Au3PdSn3 (R-3)

Au3PdSn3 was built from Au3AgSn3 (R-3) by replacing Ag by Cu, then replacing Cu by Pd.

How was it computed?
The geometry is from r2SCAN (500 eV cutoff) under symmetry constraints. Values from PBEsol and the machine-learned potential PET-OMat-S follow a separate relaxation.

Computing times, on virtual CPUs of a shared AMD EPYC server
Method | k-points | One run
r2SCAN | 5×5×5 | 96 s on 1 CPU
PBEsol | 5×5×5 | 63 s on 1 CPU
r2SCAN (second run) | 5×5×5 | 58 s on 1 CPU
HSE06 | 5×5×5 | 54 s on 12 CPUs
PET-OMat-S | n/a | under 1 s on 1 CPU
One run is the wall time to compute the 14-atom cell from scratch, at fixed geometry with those k-points, plus any analysis of its bands, orbitals and charges, which differs between methods.

The density of states is a broadened average over interpolated bands, and can be 20% or more from the value at the Fermi level itself.

What does the calculation predict?
Property | r2SCAN | PBEsol | PET-OMat-S
Formation energy (eV/atom) | −0.120 | −0.163 | −0.175
Volume per atom (Å³) | 22.77 | 22.12 | 23.44
Bulk modulus (GPa) | n/a | n/a | 58
Density of states within 0.4 eV of E_F (states/eV per atom) | 0.37 | 0.39 | n/a

It has no band gap in r2SCAN. It has none in HSE06 either.

What is known of its stability?
At 0 K, PET-OMat-S finds no imaginary vibration at the zone centre.

Where are the atoms?
The crystal is trigonal (R-3). Its primitive cell in extended XYZ format, in Å:
14
Lattice="4.0104 2.3154 5.7212 -4.0104 2.3154 5.7212 0 -4.6308 5.7212" pbc="T T T"
Pd 0 0 2.531
Pd 0 0 14.632
Sn -1.067 2.256 10.206
Sn 1.067 -2.256 6.957
Sn -1.421 -2.052 10.206
Sn 1.421 2.052 6.957
Sn 2.488 -0.204 10.206
Sn -2.488 0.204 6.957
Au -1.209 2.587 7.323
Au 1.209 -2.587 9.841
Au -1.636 -2.34 7.323
Au 1.636 2.34 9.841
Au 2.845 -0.247 7.323
Au -2.845 0.247 9.841